Relaxed structures from a DFT study of Mn on In's site in In2O3 (Ia-3)

They can include metastable forms and reference structures, such as a clean host or a free molecule. Learned potentials proposed many of the starting structures, and made any amorphous part.

A periodic cell (In31MnO48, charge +2, net moment 2 μB), relaxed in HSE06:
80
Lattice="0 0 -10.1568 0 10.1568 0 10.1568 0 0" pbc="T T T"
In 0.023 0.03 -10.143
In 2.562 7.984 -10.124
O 6.516 3.757 -9.174
O 1.434 6.457 -9.171
O 8.806 8.833 -9.172
O 3.167 1.204 -8.999
O 6.371 0.998 -8.752
O 9.175 1.426 -8.819
O 0.943 3.715 -8.824
O 6.017 6.533 -8.832
O 3.743 3.987 -8.73
O 8.804 6.081 -8.731
O 4.07 8.936 -8.695
O 1.494 9.217 -8.56
In 5.163 2.582 -7.918
In 0.02 7.614 -7.929
In 2.201 5.068 -7.616
In 7.285 5.112 -7.605
Mn 2.852 10.073 -7.559
In 7.977 10.155 -7.612
In 0.002 2.546 -7.304
In 5.067 7.628 -7.294
O 4.06 1.241 -6.672
O 1.511 0.811 -6.558
O 8.806 4.101 -6.506
O 3.734 6.083 -6.519
O 6.399 9.182 -6.515
O 6.051 3.652 -6.387
O 0.962 6.45 -6.417
O 9.177 8.725 -6.412
O 3.452 8.907 -6.193
O 8.817 1.334 -6.063
O 1.417 3.66 -6.085
O 6.482 6.434 -6.058
In 2.539 2.156 -5.111
In 7.648 2.875 -5.072
In 5.082 5.094 -5.065
In 10.149 5.058 -5.073
In 2.498 7.267 -5.097
In 7.621 7.947 -5.065
In 0.033 10.117 -5.082
In 5.088 10.142 -5.119
O 6.497 1.338 -4.147
O 3.658 3.712 -4.146
O 8.737 6.414 -4.1
O 1.433 8.793 -4.065
O 4.089 6.518 -3.752
O 6.027 8.741 -3.75
O 3.747 0.946 -3.748
O 0.992 1.399 -3.748
O 9.189 3.645 -3.743
O 6.421 4.103 -3.655
O 1.338 6.04 -3.67
O 8.821 9.18 -3.657
In 5.078 2.542 -2.907
In 0.007 7.619 -2.861
In 7.29 0.01 -2.565
In 2.882 5.087 -2.562
In 7.958 5.084 -2.546
In 2.223 10.153 -2.539
In -0.001 2.541 -2.218
In 5.089 7.605 -2.202
O 8.828 0.986 -1.424
O 1.32 4.136 -1.446
O 6.426 6.053 -1.421
O 3.763 9.217 -1.369
O 6.028 1.414 -1.347
O 4.087 3.652 -1.349
O 9.188 6.523 -1.34
O 1 8.764 -1.281
O 1.475 1.353 -0.954
O 8.738 3.751 -0.982
O 3.667 6.439 -0.955
O 6.536 8.811 -0.977
In 7.623 2.221 -0.029
In 2.468 2.983 -0.029
In 5.09 5.074 -0.017
In 10.138 5.119 -0.009
In 7.64 7.284 0
In 5.158 10.106 -0.004

A periodic cell (In31MnO48, charge +4, net moment 4 μB), relaxed in DD-RSH-CAM:
80
Lattice="0 0 -10.1568 0 10.1568 0 10.1568 0 0" pbc="T T T"
In 0.036 0.052 -10.152
In 5.08 5.06 -10.151
In 7.642 7.293 -10.151
In 10.096 5.118 -10.09
In 2.539 7.998 -10.143
In 5.101 10.143 -10.102
In 2.576 2.79 -10.039
O 1.413 6.488 -9.165
O 8.832 8.816 -9.178
O 6.484 3.72 -9.148
O 3.513 1.211 -9.037
O 1.018 3.705 -8.918
O 6.064 6.492 -8.856
O 9.197 1.431 -8.842
O 6.426 0.971 -8.721
O 3.768 4.042 -8.677
O 8.801 6.078 -8.711
O 1.524 9.334 -8.688
O 4.066 8.9 -8.558
In 5.117 2.507 -7.908
In 0.022 7.622 -7.929
Mn 2.88 0.058 -7.687
In 2.213 5.101 -7.637
In 7.305 5.054 -7.623
In 7.994 10.122 -7.647
In 0.07 2.517 -7.358
In 5.198 7.581 -7.335
O 1.522 0.933 -6.688
O 8.842 4.041 -6.554
O 4.089 1.202 -6.534
O 3.735 6.199 -6.526
O 6.382 9.156 -6.465
O 0.952 6.425 -6.418
O 9.177 8.706 -6.419
O 6.067 3.618 -6.322
O 3.14 8.947 -6.237
O 8.852 1.268 -6.117
O 1.432 3.691 -6.106
O 6.516 6.386 -6.06
In 7.725 2.763 -5.209
In 5.19 0.085 -5.068
In 2.549 2.168 -5.13
In 10.126 5.035 -5.098
In 5.028 5.109 -5.149
In 2.435 7.179 -5.054
In 0.036 10.082 -5.107
In 7.628 7.934 -5.047
O 6.504 1.475 -4.08
O 3.702 3.71 -4.14
O 8.757 6.404 -4.08
O 1.451 8.782 -4.098
O 0.972 1.382 -3.819
O 9.049 3.629 -3.77
O 4.107 6.525 -3.771
O 3.732 0.934 -3.724
O 6.032 8.795 -3.723
O 8.809 9.175 -3.662
O 1.314 5.983 -3.617
O 6.277 4.246 -3.408
In 0 7.64 -2.856
In 4.97 2.468 -2.816
In 2.976 5.122 -2.584
In 2.208 0.003 -2.542
In 8.054 5.124 -2.478
In 7.275 10.145 -2.505
In 10.049 2.449 -2.293
In 5.086 7.634 -2.177
O 1.212 4.213 -1.675
O 8.787 0.968 -1.411
O 6.418 6.023 -1.446
O 6.005 1.407 -1.316
O 3.955 3.636 -1.308
O 9.217 6.525 -1.306
O 0.99 8.808 -1.328
O 3.737 9.211 -1.326
O 1.408 1.479 -1.041
O 8.782 3.737 -0.976
O 3.677 6.437 -0.96
O 6.489 8.798 -0.935
In 7.621 2.214 0.001

A periodic cell (In31MnO48, charge +2, net moment 2 μB), relaxed in DD-RSH-CAM:
80
Lattice="0 0 -10.1568 0 10.1568 0 10.1568 0 0" pbc="T T T"
In 0.02 0.033 -10.149
In 2.556 7.985 -10.128
O 6.508 3.75 -9.17
O 1.427 6.462 -9.169
O 8.813 8.83 -9.171
O 3.172 1.211 -9.013
O 6.371 0.998 -8.76
O 9.172 1.42 -8.815
O 0.946 3.721 -8.825
O 6.019 6.524 -8.827
O 3.738 3.978 -8.742
O 8.801 6.082 -8.735
O 4.072 8.934 -8.692
O 1.503 9.216 -8.562
In 5.171 2.587 -7.911
In 0.017 7.612 -7.93
In 2.195 5.065 -7.615
In 7.287 5.112 -7.604
In 7.981 10.151 -7.612
Mn 2.861 10.067 -7.545
In 10.154 2.552 -7.305
In 5.074 7.623 -7.289
O 4.063 1.239 -6.672
O 1.515 0.811 -6.544
O 8.802 4.101 -6.498
O 3.73 6.084 -6.518
O 6.4 9.183 -6.506
O 6.058 3.663 -6.39
O 0.964 6.444 -6.424
O 9.175 8.73 -6.415
O 3.462 8.891 -6.184
O 8.823 1.339 -6.066
O 1.41 3.651 -6.087
O 6.478 6.437 -6.059
In 2.539 2.155 -5.106
In 7.65 2.881 -5.069
In 5.083 5.094 -5.066
In 10.148 5.061 -5.075
In 2.493 7.261 -5.096
In 7.622 7.946 -5.066
In 0.028 10.116 -5.078
In 5.094 10.147 -5.112
O 6.496 1.346 -4.142
O 3.667 3.709 -4.142
O 8.741 6.418 -4.098
O 1.422 8.79 -4.062
O 3.744 0.948 -3.752
O 0.991 1.393 -3.746
O 9.188 3.654 -3.74
O 6.424 4.104 -3.66
O 1.341 6.041 -3.676
O 4.087 6.51 -3.748
O 6.031 8.745 -3.746
O 8.813 9.178 -3.662
In 5.082 2.545 -2.907
In 0.005 7.618 -2.865
In 7.288 0.009 -2.565
In 2.883 5.091 -2.565
In 7.96 5.086 -2.548
In 2.217 10.155 -2.537
In 10.153 2.542 -2.219
In 5.089 7.604 -2.204
O 8.819 0.991 -1.421
O 6.032 1.406 -1.351
O 4.081 3.662 -1.354
O 1.319 4.142 -1.445
O 6.429 6.056 -1.415
O 3.76 9.215 -1.361
O 9.187 6.517 -1.344
O 0.999 8.772 -1.284
O 1.459 1.363 -0.961
O 8.742 3.749 -0.985
O 3.675 6.444 -0.956
O 6.535 8.799 -0.98
In 7.623 2.222 -0.031
In 2.456 2.991 -0.043
In 5.094 5.073 -0.02
In 10.135 5.121 -0.008
In 7.644 7.278 0.001
In 5.171 10.092 -0.01
